Trigonal SnZrCl6 from first principles

SnZrCl6 was built from SnZrBr6 (R-3) by replacing Br by Cl.

HSE06: hybrid DFT (our DFT code), gave the structure
r2SCAN: meta-GGA DFT (our DFT code), relaxed for itself
PET-OMAD-S: machine-learned potential, relaxed for itself
rSCAN: meta-GGA DFT (GPAW), at the HSE06 geometry

Computing times, on virtual CPUs of a shared AMD EPYC server
Method | k-points | One run
HSE06 (our DFT code) | 4×4×4 | 36 s on 2 CPUs
r2SCAN (our DFT code) | 4×4×4 | 25 s on 1 CPU
rSCAN (GPAW) | 4×4×4 | not given
TASK (VASP) | 4×4×4 | not given
HSEsol (our DFT code) | 3×3×3 | 37 s on 1 CPU
PET-OMAD-S | n/a | under 1 s on 1 CPU
One run is the wall time to compute the 8-atom cell from scratch, at fixed geometry with those k-points, plus any analysis of its bands, orbitals and charges, which differs between methods. Semilocal runs correct the energies, forces and stresses of HSEsol (our DFT code) for a coarse k-mesh, and a single run's time leaves them out.

Property | Method and value
Band gap (eV) | HSE06 gives 3.24, r2SCAN gives 2.51, rSCAN gives 2.58
Formation energy (eV/atom) | HSE06 gives −1.606, r2SCAN gives −1.730, PET-OMAD-S gives −1.535
Volume per atom (Å³) | HSE06 gives 29.26, r2SCAN gives 28.05, PET-OMAD-S gives 27.30
Bulk modulus (GPa) | PET-OMAD-S gives 14
Harmonic-mean electron mass (m_e) | r2SCAN gives 0.701
Shear modulus (GPa) | PET-OMAD-S gives 10
Debye temperature from elasticity (K) | PET-OMAD-S gives 194
Highest TO phonon at Γ (cm⁻¹) | HSE06 gives 327, r2SCAN gives 324, PET-OMAD-S gives 316

In HSE06 the gap is indirect.

At 0 K, HSE06 finds no imaginary vibration at the zone centre.

The crystal is trigonal (R-3). Its primitive cell in POSCAR format:
SnZrCl6
1.0
3.3348 1.9253 6.0763
-3.3348 1.9253 6.0763
0 -3.8507 6.0763
Cl Zr Sn
6 1 1
Direct
0.3843 0.777 0.072
0.6157 0.223 0.928
0.777 0.072 0.3843
0.223 0.928 0.6157
0.072 0.3843 0.777
0.928 0.6157 0.223
0 0 0
0.5 0.5 0.5

Zr has 6 Cl at 2.47 Å; Sn has 6 Cl at 2.86 Å.